Relaxed structures: CaCdIn10

In CaCdIn10, every Cd atom was replaced by Ag or Hg. Each began in the structure of CaCdIn10, and the atoms and the lattice relaxed within its symmetry.

CaCdIn10 (P6/mmm), unstable to distortion according to a learned potential, relaxed in PBE (VASP):
{"group": "P6/mmm", "cell": {"a": 6.116, "c": 11.132}, "sites": [["Ca", "1b", 0, 0, 0.5], ["Cd", "1a", 0, 0, 0], ["In", "2c", "1/3", "2/3", 0], ["In", "2d", "1/3", "2/3", 0.5], ["In", "6i", 0, 0.5, 0.2546]]}

CaCdIn10 (P6/mmm), unstable to distortion according to a learned potential, relaxed in r2SCAN (VASP):
{"group": "P6/mmm", "cell": {"a": 6.006, "c": 11.014}, "sites": [["Ca", "1b", 0, 0, 0.5], ["Cd", "1a", 0, 0, 0], ["In", "2c", "1/3", "2/3", 0], ["In", "2d", "1/3", "2/3", 0.5], ["In", "6i", 0, 0.5, 0.2558]]}

CaHgIn10 (P6/mmm), unstable to distortion according to a learned potential, relaxed in r2SCAN (VASP):
{"group": "P6/mmm", "cell": {"a": 6.02, "c": 10.99}, "sites": [["Ca", "1b", 0, 0, 0.5], ["Hg", "1a", 0, 0, 0], ["In", "2c", "1/3", "2/3", 0], ["In", "2d", "1/3", "2/3", 0.5], ["In", "6i", 0, 0.5, 0.2552]]}
